Relaxed structures: CdSe

In CdSe, a fraction x of the Se atoms was replaced by Te. Every composition used one cell of 8 atoms with 4 of these sites, and the atoms and the lattice relaxed.

Cd4TeSe3 (P-43m), relaxed in BLYP (SIESTA):
{"group": "P-43m", "cell": {"a": 6.389}, "sites": [["Cd", "4e", 0.2414, 0.2414, 0.7586], ["Se", "3d", 0, 0, 0.5], ["Te", "1b", 0.5, 0.5, 0.5]]}

Cd2TeSe (P-4m2), relaxed in BLYP (SIESTA):
{"group": "P-4m2", "cell": {"a": 4.6, "c": 6.489}, "sites": [["Cd", "2g", 0, 0.5, 0.2673], ["Se", "1d", 0, 0, 0.5], ["Te", "1b", 0.5, 0.5, 0]]}

Cd4Te3Se (P-43m), relaxed in BLYP (SIESTA):
{"group": "P-43m", "cell": {"a": 6.608}, "sites": [["Cd", "4e", 0.2414, 0.2414, 0.2414], ["Se", "1a", 0, 0, 0], ["Te", "3c", 0, 0.5, 0.5]]}

CdTe (F-43m), relaxed in BLYP (SIESTA):
{"group": "F-43m", "cell": {"a": 6.718}, "sites": [["Cd", "4a", 0, 0, 0], ["Te", "4d", 0.25, 0.25, 0.75]]}
